Relaxed structures: MoSeTe

One point defect at a time was put into MoSeTe: Se-on-Mo antisite (next to 6 Se); Mo interstitial; Cu interstitial. The perfect cell has 24 atoms. Its lattice was held, and the atoms relaxed.

MoSeTe (P-6m2), relaxed in rVV10:
{"group": "P-6m2", "cell": {"a": 3.474, "c": 13.677}, "sites": [["Mo", "1a", 0, 0, 0], ["Mo", "1d", "1/3", "2/3", 0.5], ["Se", "2g", 0, 0, 0.3794], ["Te", "2h", "1/3", "2/3", 0.1369]]}

A neutral Mo interstitial in MoSeTe (P-6m2), 24-atom cell, relaxed in rVV10:
{"group": "P3m1", "cell": {"a": 6.948, "c": 13.677}, "sites": [["Mo", "1b", "1/3", "2/3", 0.0034], ["Mo", "1b", "1/3", "2/3", 0.511], ["Mo", "1b", "1/3", "2/3", 0.7351], ["Mo", "3d", 0.3178, 0.1589, 0.004], ["Mo", "3d", 0.3545, 0.1772, 0.5047], ["Se", "1c", "2/3", "1/3", 0.3782], ["Se", "1c", "2/3", "1/3", 0.6312], ["Se", "3d", 0.1614, 0.3229, 0.6261], ["Se", "3d", 0.1682, 0.3364, 0.3885], ["Te", "1a", 0, 0, 0.1471], ["Te", "1a", 0, 0, 0.8614], ["Te", "3d", 0.5001, 0.0002, 0.1393], ["Te", "3d", 0.5037, 0.0073, 0.8678]]}

A neutral Cu interstitial in MoSeTe (P-6m2), 24-atom cell, relaxed in rVV10:
{"group": "P3m1", "cell": {"a": 6.948, "c": 13.677}, "sites": [["Cu", "1b", "1/3", "2/3", 0.6918], ["Mo", "1b", "1/3", "2/3", 0.4888], ["Mo", "1c", "2/3", "1/3", 0.9967], ["Mo", "3d", 0.1607, 0.3214, 0.9973], ["Mo", "3d", 0.3405, 0.1703, 0.4852], ["Se", "1c", "2/3", "1/3", 0.3635], ["Se", "1c", "2/3", "1/3", 0.6078], ["Se", "3d", 0.1584, 0.3167, 0.6069], ["Se", "3d", 0.1682, 0.3364, 0.3671], ["Te", "1b", "1/3", "2/3", 0.1303], ["Te", "1b", "1/3", "2/3", 0.8715], ["Te", "3d", 0.3342, 0.1671, 0.8579], ["Te", "3d", 0.3348, 0.1674, 0.1356]]}
